Relaxed structures: Sr2ZrTiO6

In Sr2ZrTiO6, one Zr atom in 4 was replaced by Nb, Sb or Bi. All runs used one cell of 40 atoms, in which the atoms and the lattice relaxed.

Nb substituting for Zr in Sr2ZrTiO6 (I4/m), 1 in 4, spin-polarized, relaxed in PBEsol (Quantum ESPRESSO):
{"group": "I4/m", "cell": {"a": 7.912, "c": 16.09}, "sites": [["Nb", "2b", 0, 0, 0.5], ["O", "4e", 0, 0, 0.1292], ["O", "4e", 0, 0, 0.376], ["O", "8g", 0, 0.5, 0.1212], ["O", "8h", 0.0379, 0.7502, 0.5], ["O", "8h", 0.0407, 0.742, 0], ["O", "16i", 0.0466, 0.2421, 0.2515], ["Sr", "16i", 0.2492, 0.7502, 0.3752], ["Ti", "4c", 0, 0.5, 0], ["Ti", "4e", 0, 0, 0.2499], ["Zr", "2a", 0, 0, 0], ["Zr", "4d", 0, 0.5, 0.25]]}

Sb substituting for Zr in Sr2ZrTiO6 (I4/m), 1 in 4, spin-polarized, relaxed in PBEsol (Quantum ESPRESSO) (doubtful):
{"group": "I4/m", "cell": {"a": 7.915, "c": 16.14}, "sites": [["O", "4e", 0, 0, 0.1291], ["O", "4e", 0, 0, 0.3762], ["O", "8g", 0, 0.5, 0.1211], ["O", "8h", 0.0438, 0.7419, 0], ["O", "8h", 0.0472, 0.749, 0.5], ["O", "16i", 0.045, 0.2422, 0.251], ["Sb", "2b", 0, 0, 0.5], ["Sr", "16i", 0.2495, 0.2504, 0.3741], ["Ti", "4c", 0, 0.5, 0], ["Ti", "4e", 0, 0, 0.248], ["Zr", "2a", 0, 0, 0], ["Zr", "4d", 0, 0.5, 0.25]]}

Bi substituting for Zr in Sr2ZrTiO6 (I4/m), 1 in 4, spin-polarized, relaxed in PBEsol (Quantum ESPRESSO):
{"group": "I4/m", "cell": {"a": 7.958, "c": 16.276}, "sites": [["Bi", "2b", 0, 0, 0.5], ["O", "4e", 0, 0, 0.1275], ["O", "4e", 0, 0, 0.3658], ["O", "8g", 0, 0.5, 0.1218], ["O", "8h", 0.0532, 0.7427, 0], ["O", "8h", 0.0619, 0.7336, 0.5], ["O", "16i", 0.0442, 0.2427, 0.2476], ["Sr", "16i", 0.2459, 0.7512, 0.1268], ["Ti", "4c", 0, 0.5, 0], ["Ti", "4e", 0, 0, 0.2485], ["Zr", "2a", 0, 0, 0], ["Zr", "4d", 0, 0.5, 0.25]]}
